Relaxed structures: Cs2KSbF6

In Cs2KSbF6, every K atom was replaced by Na, Rb or Ag. Each began in the structure of Cs2KSbF6, and the atoms and the lattice relaxed within its symmetry.

Cs2KSbF6 (Fm-3m), relaxed in HSE06 (VASP):
{"group": "Fm-3m", "cell": {"a": 9.571}, "sites": [["Cs", "8c", 0.25, 0.25, 0.25], ["F", "24e", 0, 0, 0.2708], ["K", "4a", 0, 0, 0], ["Sb", "4b", 0, 0, 0.5]]}

Cs2KSbF6 (Fm-3m), relaxed in LAK (VASP):
{"group": "Fm-3m", "cell": {"a": 9.447}, "sites": [["Cs", "8c", 0.25, 0.25, 0.25], ["F", "24e", 0, 0, 0.2671], ["K", "4a", 0, 0, 0], ["Sb", "4b", 0, 0, 0.5]]}

Cs2NaSbF6 (Fm-3m), relaxed in HSE06 (VASP):
{"group": "Fm-3m", "cell": {"a": 9.154}, "sites": [["Cs", "8c", 0.25, 0.25, 0.25], ["F", "24e", 0, 0, 0.2593], ["Na", "4a", 0, 0, 0], ["Sb", "4b", 0, 0, 0.5]]}

Cs2NaSbF6 (Fm-3m), relaxed in PBEsol (GPAW):
{"group": "Fm-3m", "cell": {"a": 9.056}, "sites": [["Cs", "8c", 0.25, 0.25, 0.25], ["F", "24e", 0, 0, 0.2572], ["Na", "4a", 0, 0, 0], ["Sb", "4b", 0, 0, 0.5]]}

Cs2NaSbF6 (Fm-3m), relaxed in r2SCAN (VASP):
{"group": "Fm-3m", "cell": {"a": 9.048}, "sites": [["Cs", "8c", 0.25, 0.25, 0.25], ["F", "24e", 0, 0, 0.2566], ["Na", "4a", 0, 0, 0], ["Sb", "4b", 0, 0, 0.5]]}

Cs2RbSbF6 (Fm-3m), unstable to distortion according to a learned potential, relaxed in HSE06 (VASP):
{"group": "Fm-3m", "cell": {"a": 9.771}, "sites": [["Cs", "8c", 0.25, 0.25, 0.25], ["F", "24e", 0, 0, 0.2758], ["Rb", "4a", 0, 0, 0], ["Sb", "4b", 0, 0, 0.5]]}

Cs2RbSbF6 (Fm-3m), unstable to distortion according to a learned potential, relaxed in PBEsol (GPAW):
{"group": "Fm-3m", "cell": {"a": 9.657}, "sites": [["Cs", "8c", 0.25, 0.25, 0.25], ["F", "24e", 0, 0, 0.2736], ["Rb", "4a", 0, 0, 0], ["Sb", "4b", 0, 0, 0.5]]}

Cs2RbSbF6 (Fm-3m), unstable to distortion according to a learned potential, relaxed in r2SCAN (VASP):
{"group": "Fm-3m", "cell": {"a": 9.68}, "sites": [["Cs", "8c", 0.25, 0.25, 0.25], ["F", "24e", 0, 0, 0.2742], ["Rb", "4a", 0, 0, 0], ["Sb", "4b", 0, 0, 0.5]]}

Cs2AgSbF6 (Fm-3m), unstable to distortion according to a learned potential, relaxed in HSE06 (VASP):
{"group": "Fm-3m", "cell": {"a": 9.346}, "sites": [["Ag", "4a", 0, 0, 0], ["Cs", "8c", 0.25, 0.25, 0.25], ["F", "24e", 0, 0, 0.2656], ["Sb", "4b", 0, 0, 0.5]]}

Cs2AgSbF6 (Fm-3m), unstable to distortion according to a learned potential, relaxed in r2SCAN (VASP):
{"group": "Fm-3m", "cell": {"a": 9.243}, "sites": [["Ag", "4a", 0, 0, 0], ["Cs", "8c", 0.25, 0.25, 0.25], ["F", "24e", 0, 0, 0.2632], ["Sb", "4b", 0, 0, 0.5]]}

Cs2AgSbF6 (Fm-3m), unstable to distortion according to a learned potential, relaxed in LAK (VASP):
{"group": "Fm-3m", "cell": {"a": 9.284}, "sites": [["Ag", "4a", 0, 0, 0], ["Cs", "8c", 0.25, 0.25, 0.25], ["F", "24e", 0, 0, 0.263], ["Sb", "4b", 0, 0, 0.5]]}

Cs2AgSbF6 (Fm-3m), held on the lattice of Cs2KSbF6, relaxed in HSE06 (VASP):
{"group": "Fm-3m", "cell": {"a": 9.564}, "sites": [["Ag", "4a", 0, 0, 0], ["Cs", "8c", 0.25, 0.25, 0.25], ["F", "24e", 0, 0, 0.2692], ["Sb", "4b", 0, 0, 0.5]]}

Cs2AgSbF6 (Fm-3m), held on the lattice of Cs2KSbF6, relaxed in PBEsol (GPAW):
{"group": "Fm-3m", "cell": {"a": 9.444}, "sites": [["Ag", "4a", 0, 0, 0], ["Cs", "8c", 0.25, 0.25, 0.25], ["F", "24e", 0, 0, 0.2663], ["Sb", "4b", 0, 0, 0.5]]}

Cs2AgSbF6 (Fm-3m), held on the lattice of Cs2KSbF6, relaxed in r2SCAN (VASP):
{"group": "Fm-3m", "cell": {"a": 9.467}, "sites": [["Ag", "4a", 0, 0, 0], ["Cs", "8c", 0.25, 0.25, 0.25], ["F", "24e", 0, 0, 0.2667], ["Sb", "4b", 0, 0, 0.5]]}
